MnNiC2O6 (R-3)

MnNiC2O6 was derived from FeCO3 (R-3c) by making a 1 + 1 superlattice of Fe and Mn (0001) planes, then replacing Fe by Ni.

How was it computed?
Our DFT code relaxed the cell in PBEsol, with our DFT code's soft PAW datasets, plane waves to 420 eV, Gaussian smearing of 0.02 eV. That geometry also served for the hybrid HSE03 (our DFT code) and optB88-vdW+U (VASP; U = 3.9 eV on Mn d, U = 5.3 eV on Fe d, U = 4 eV on Co d, U = 6.2 eV on Ni d).

Computing times, on virtual CPUs of a shared Intel Xeon (Granite Rapids) server
Method | k-points | One run
PBEsol (our DFT code) | 6×6×6 | 87 s on 1 CPU
optB88-vdW+U (VASP) | 6×6×6 | not given
r2SCAN+rVV10 (our DFT code) | 6×6×6 | 2.6 min on 1 CPU
HSE03 (our DFT code) | 3×3×3 | 3 min on 1 CPU
One run is the wall time to compute the 10-atom cell from scratch, at fixed geometry with those k-points, plus any analysis of its bands, orbitals and charges, which differs between methods.

The HSE03 k-mesh misses a band edge, which was reached by a step of 0.08 eV along the PBEsol bands. The formation energy's elemental references include diamond-cubic C and antiferromagnetic fcc Mn. Bulk MnNiC2O6 was computed with one antiparallel order, which can lower its symmetry. At its relaxed geometry under PBEsol, the parallel order ends about 75 meV per magnetic atom higher, and no other order was tried.

Where are the atoms?
Trigonal, R-3 (No. 148, hexagonal axes), with a = 4.652 Å, c = 14.962 Å
C 6c (0, 0, 0.2464)
O 18f (0.0079, 0.2813, 0.2472)
Mn 3a (0, 0, 0)
Ni 3b (0, 0, 1/2)

What is known of its stability?
At 0 K, PBEsol finds no imaginary vibration at the zone centre.

What does the calculation predict?
Property | PBEsol | HSE03 | optB88-vdW+U
Band gap (eV) | 0.94 | 4.07 | 3.05
Formation energy (eV/atom) | −1.310 | n/a | n/a
Spin moment per atom (μB) | 0.30 | 0.30 | 0.30
Volume per atom (Å³) | 9.35 | n/a | n/a
Bulk modulus (GPa) | 126 | n/a | n/a

In PBEsol the valence edge is mainly Mn d and O p; the conduction edge is mainly Ni d. The machine-learned potential PET-OMat-S disagrees on the volume per atom, giving 10.03 Å³.